Relaxed structures: Nb3Mo4

The amount of Ta in Nb3Mo4 was varied, by putting it in place of one Nb atom in cells of 28 and 14 atoms. In each cell the atoms and the lattice relaxed.

Ta substituting for Nb in Nb3Mo4 (R-3), 8.33% Ta, relaxed in r2SCAN:
28
Lattice="-6.0054 3.4681 -3.7055 0 6.9354 3.7049 6.0042 3.4673 -3.7043" pbc="T T T"
Mo -0.001 6.936 -4.63
Mo 6.002 3.467 -3.704
Mo 1.702 4.968 -3.709
Mo -2.554 6.446 -3.709
Mo 0.85 9.394 -3.709
Nb 3.431 2.964 -2.774
Nb -0.859 4.459 -2.783
Nb -5.149 5.94 -2.783
Nb 2.57 7.434 -2.779
Nb -1.721 8.917 -2.776
Nb 1.718 11.898 -2.782
Mo 0.849 2.46 -1.857
Mo -0.001 6.936 -1.853
Mo -4.304 8.434 -1.857
Mo 3.45 9.912 -1.856
Mo -3.451 3.959 -1.847
Mo 4.302 5.434 -1.848
Mo -0.851 11.413 -1.849
Nb -1.718 1.977 -0.926
Nb 1.715 4.958 -0.927
Nb -2.57 6.437 -0.925
Nb 5.151 7.926 -0.927
Nb 0.854 9.412 -0.927
Ta -3.434 10.902 -0.926
Mo -0.851 4.478 0.004
Mo 2.553 7.427 0.002
Mo -1.701 8.901 0.004
Mo 0.005 6.936 0.931

Ta substituting for Nb in Nb3Mo4 (R-3), 8.33% Ta, relaxed in PBEsol:
28
Lattice="-5.9624 3.4431 -3.6774 0 6.8856 3.6769 5.9613 3.4424 -3.6762" pbc="T T T"
Mo -0.001 6.886 -4.595
Mo 5.958 3.442 -3.676
Mo 1.691 4.931 -3.68
Mo -2.537 6.4 -3.68
Mo 0.845 9.328 -3.68
Nb 3.407 2.944 -2.753
Nb -0.853 4.428 -2.762
Nb -5.112 5.897 -2.76
Nb 2.551 7.38 -2.759
Nb -1.707 8.853 -2.756
Nb 1.705 11.811 -2.76
Mo 0.843 2.445 -1.843
Mo -3.425 3.931 -1.833
Mo 4.27 5.396 -1.835
Mo -0.001 6.886 -1.839
Mo -4.272 8.371 -1.843
Mo 3.423 9.84 -1.841
Mo -0.844 11.329 -1.836
Nb -1.705 1.963 -0.919
Nb 1.703 4.922 -0.919
Nb -2.551 6.391 -0.917
Nb 5.114 7.87 -0.921
Nb 0.848 9.344 -0.919
Ta -3.409 10.822 -0.92
Mo -0.846 4.444 0.003
Mo 2.537 7.374 0
Mo -1.69 8.838 0.004
Mo 0.004 6.886 0.923

Ta substituting for Nb in Nb3Mo4 (R-3), 16.7% Ta, relaxed in r2SCAN:
14
Lattice="-0.0005 0.0001 -5.5605 6.0005 -3.4655 -1.8529 -6.0003 -3.4646 -1.854" pbc="T T T"
Mo -1.7 -4.967 -7.41
Nb 3.43 -3.968 -6.482
Nb -0.858 -2.475 -6.492
Mo 0.848 -4.472 -5.565
Mo -3.449 -2.974 -5.557
Nb -1.719 -4.95 -4.629
Mo -5.995 -3.463 -4.629
Nb 1.716 -1.971 -4.639
Mo 3.449 -3.954 -3.71
Mo -0.848 -2.455 -3.704
Nb 0.856 -4.46 -2.785
Ta -3.431 -2.967 -2.78
Mo 5.998 -3.466 -1.853
Mo 1.701 -1.968 -1.858

Ta substituting for Nb in Nb3Mo4 (R-3), 16.7% Ta, relaxed in PBEsol:
14
Lattice="-0.0005 0.0001 -5.5235 5.9549 -3.4391 -1.8405 -5.9548 -3.4382 -1.8417" pbc="T T T"
Mo -1.688 -4.928 -7.361
Mo 5.951 -3.439 -7.364
Nb 3.405 -3.936 -6.439
Nb -0.851 -2.455 -6.449
Mo 0.842 -4.435 -5.528
Mo -3.421 -2.95 -5.521
Nb -1.705 -4.913 -4.6
Mo -5.951 -3.437 -4.599
Nb 1.702 -1.957 -4.606
Mo 3.421 -3.924 -3.684
Mo -0.842 -2.439 -3.68
Nb 0.85 -4.426 -2.765
Ta -3.405 -2.945 -2.762
Mo 1.689 -1.955 -1.845
